Relaxed structures: Pt2Al3

One point defect at a time was put into strained Pt2Al3: Pt-on-Al antisite (6-fold site); Al vacancy (11-fold site); Pt-on-Al antisite (11-fold site). The perfect cell has 45 atoms. Its lattice was held, and the atoms relaxed.

Pt2Al3 (P-3m1), under -0.8% of biaxial strain in the (0001) plane, relaxed in PBEsol:
{"group": "P-3m1", "cell": {"a": 4.174, "c": 5.209}, "sites": [["Al", "1a", 0, 0, 0], ["Al", "2d", "1/3", "2/3", 0.6456], ["Pt", "2d", "1/3", "2/3", 0.1654]]}

A neutral Pt-on-Al antisite (6-fold site) in Pt2Al3 (P-3m1), under -0.8% of biaxial strain in the (0001) plane, 45-atom cell, relaxed in PBEsol:
{"group": "R-3m", "cell": {"a": 12.521, "c": 15.626}, "sites": [["Al", "6c", 0, 0, 0.3351], ["Al", "18f", 0, 0.3354, 0], ["Al", "18h", 0.1075, 0.2151, 0.1152], ["Al", "18h", 0.1099, 0.555, 0.1185], ["Al", "18h", 0.1107, 0.5553, 0.4515], ["Pt", "3a", 0, 0, 0], ["Pt", "18h", 0.1021, 0.5511, 0.6106], ["Pt", "18h", 0.1105, 0.221, 0.2769], ["Pt", "18h", 0.1107, 0.2215, 0.6107]]}

A neutral Al vacancy (11-fold site) in Pt2Al3 (P-3m1), under -0.8% of biaxial strain in the (0001) plane, 45-atom cell, relaxed in PBEsol:
{"group": "R3m", "cell": {"a": 12.521, "c": 15.626}, "sites": [["Al", "3a", 0, 0, 0.2296], ["Al", "3a", 0, 0, 0.8968], ["Al", "9b", 0.1037, 0.2074, 0.6554], ["Al", "9b", 0.1095, 0.5548, 0.6597], ["Al", "9b", 0.1105, 0.221, 0.3264], ["Al", "9b", 0.218, 0.109, 0.452], ["Al", "9b", 0.2219, 0.4437, 0.7755], ["Al", "9b", 0.2222, 0.1111, 0.777], ["Al", "18c", 0.0002, 0.3344, 0.2293], ["Pt", "3a", 0, 0, 0.0565], ["Pt", "3a", 0, 0, 0.3896], ["Pt", "3a", 0, 0, 0.7306], ["Pt", "9b", 0.1048, 0.5524, 0.164], ["Pt", "9b", 0.1092, 0.5546, 0.5001], ["Pt", "9b", 0.1109, 0.5555, 0.8326], ["Pt", "18c", 0.0006, 0.3336, 0.7218]]}

A neutral Pt-on-Al antisite (11-fold site) in Pt2Al3 (P-3m1), under -0.8% of biaxial strain in the (0001) plane, 45-atom cell, relaxed in PBEsol:
{"group": "R3m", "cell": {"a": 12.521, "c": 15.626}, "sites": [["Al", "3a", 0, 0, 0.2282], ["Al", "3a", 0, 0, 0.8995], ["Al", "9b", 0.1046, 0.2092, 0.6562], ["Al", "9b", 0.1086, 0.5543, 0.6602], ["Al", "9b", 0.111, 0.5555, 0.9914], ["Al", "9b", 0.2183, 0.1092, 0.4503], ["Al", "9b", 0.2218, 0.1109, 0.7795], ["Al", "9b", 0.2219, 0.4437, 0.7756], ["Al", "18c", 0.0004, 0.3342, 0.5622], ["Pt", "3a", 0, 0, 0.0573], ["Pt", "3a", 0, 0, 0.387], ["Pt", "3a", 0, 0, 0.5672], ["Pt", "3a", 0, 0, 0.7375], ["Pt", "9b", 0.1022, 0.5511, 0.1623], ["Pt", "9b", 0.1079, 0.554, 0.5012], ["Pt", "9b", 0.1096, 0.5548, 0.8312], ["Pt", "18c", 0.0008, 0.3322, 0.721]]}
